Computed properties of Cu2HgSiSe3S (Cm)

Cu2HgSiSe3S was derived from Cu2HgSiS4 (I-42m) by replacing 75% of the S by Se in an ordered pattern.

Structure relaxed by r2SCAN in our DFT code. Also run on that structure: G0W0@r2SCAN (VASP). Relaxed separately: PBEsol (our DFT code).

Computing times, on virtual CPUs of a shared AMD EPYC server
Method | k-points | One run
r2SCAN (our DFT code) | 6×6×6 | 2.3 min on 1 CPU
PBEsol (our DFT code) | 6×6×6 | 1.7 min on 1 CPU
MS2 (VASP) | 6×6×6 | not given
HSE06 (our DFT code) | 3×3×3 | 93 s on 1 CPU
G0W0@r2SCAN (VASP) | 3×3×3 | not given
evGW0@r2SCAN (VASP) | 3×3×3 | not given
One run is the wall time to compute the 8-atom cell from scratch, at fixed geometry with those k-points, plus any analysis of its bands, orbitals and charges, which differs between methods. Semilocal runs correct the energies, forces and stresses of HSE06 (our DFT code) for a coarse k-mesh, and a single run's time leaves them out.

The G0W0@r2SCAN gap is rough, as its basis and k-mesh aren't fully converged. Spin-orbit coupling is left out of the properties listed below, though the crystal holds Hg. The formation energy's elemental references include the S8 molecule.

The crystal is monoclinic (Cm). Its primitive cell in extended XYZ format, in Å:
8
Lattice="-2.8637 2.8295 5.3623 2.8295 -2.8637 5.3623 2.8537 2.8537 -5.3803" pbc="T T T"
Si 0.022 0.022 5.423
Se 4.09 1.58 -1.424
Se 1.598 1.598 1.472
Se 1.58 4.09 -1.424
S 1.23 1.23 6.738
Cu 2.892 -0.123 2.612
Cu -0.123 2.892 2.612
Hg 0.006 0.006 0.006

At 0 K, r2SCAN finds no imaginary vibration at the zone centre.

Property | Method and value
Band gap (eV) | r2SCAN gives 0.37, G0W0@r2SCAN gives 0.63, PBEsol gives 0.12
Formation energy (eV/atom) | r2SCAN gives −0.391, PBEsol gives −0.319
Volume per atom (Å³) | r2SCAN gives 21.65, PBEsol gives 21.17
Bulk modulus (GPa) | PBEsol gives 72
Harmonic-mean electron mass (m_e) | r2SCAN gives 0.090
Harmonic-mean hole mass (m_e) | r2SCAN gives 0.27

In r2SCAN the gap is direct; the valence edge is mainly Cu d and Se p. The self-consistent evGW0@r2SCAN in the program VASP gives a band gap of 0.73 eV. The hybrid HSE06 in our DFT code disagrees on the band gap, giving 1.15 eV. GAM in the program VASP disagrees on the volume per atom, giving 23.78 Å³.